Hf2Ni2Sn (Cmmm)

Hf2Ni2Sn was derived from Zr2Co2Sn (Cmmm) by replacing Co by Ni, then replacing Zr by Hf.

The DFT code relaxed the cell in r2SCAN, with the DFT code's soft PAW datasets, plane waves to 500 eV, Gaussian smearing of 0.1 eV. A copy was also relaxed with the hybrid HSE06, PBEsol and the machine-learned potential PET-OMat-S.

Computing times, on virtual CPUs of a shared AMD EPYC server
Method | k-points | One run
r2SCAN | 10×10×12 | 98 s on 1 CPU
PBEsol | 10×10×12 | 59 s on 1 CPU
r2SCAN (second run) | 10×10×12 | 58 s on 1 CPU
HSE06 | 8×8×10 | 64 s on 8 CPUs
PET-OMat-S | n/a | under 1 s on 1 CPU
PBEsol+DMFT (w2dynamics) | 10×10×10 | not given
One run is the wall time to compute the 5-atom cell from scratch, at fixed geometry with those k-points, plus any analysis of its bands, orbitals and charges, which differs between methods. DMFT's k-points and times are for primitive cells, which can have fewer atoms, and one run covers its bands and all the iterations of its loop.

The properties listed below are for a state with no moment on Ni. HSE06 tends to make a metal's bands too wide and its moments too large, so a GGA is often nearer to measurement. The density of states is a broadened average over interpolated bands, and can be 20% or more from the value at the Fermi level itself.

Property | Method and value
Formation energy (eV/atom) | r2SCAN gives −0.534, HSE06 gives −0.540, PBEsol gives −0.570, PET-OMat-S gives −0.546
Volume per atom (Å³) | r2SCAN gives 17.19, HSE06 gives 17.21, PBEsol gives 16.88, PET-OMat-S gives 17.45
Bulk modulus (GPa) | PBEsol gives 134, PET-OMat-S gives 126
Density of states at E_F (states/eV per atom) | r2SCAN gives 0.52, HSE06 gives 0.43, PBEsol gives 0.56
Shear modulus (GPa) | PBEsol gives 64, PET-OMat-S gives 62
Debye temperature from elasticity (K) | PBEsol gives 305, PET-OMat-S gives 301

It has no band gap in r2SCAN, and the states at the Fermi level are mainly Hf d and Ni d. It has none in HSE06 either. Dynamical mean-field theory (PBEsol+DMFT in w2dynamics; U = 8.5 eV and J = 0.93 eV on Ni d) describes the paramagnet at 600 K. Such results depend on U and J. The paramagnet is a Fermi liquid. It has a mass enhancement of 1.1 and no large unscreened d moment.

A sample of this composition has been made, with a cell that fits P42/mnm (Zumdick et al., 1998).

At 0 K, r2SCAN finds no imaginary vibration at the zone centre.

The crystal is orthorhombic (Cmmm). Its primitive cell in POSCAR format:
Hf2Ni2Sn
1.0
0 -2.0015 -6.5331
0 -2.0015 6.5331
-3.2856 0 0
Ni Hf Sn
2 2 1
Direct
0.6959 0.3041 0.5
0.3041 0.6959 0.5
0.8558 0.1442 0
0.1442 0.8558 0
0.5 0.5 0.5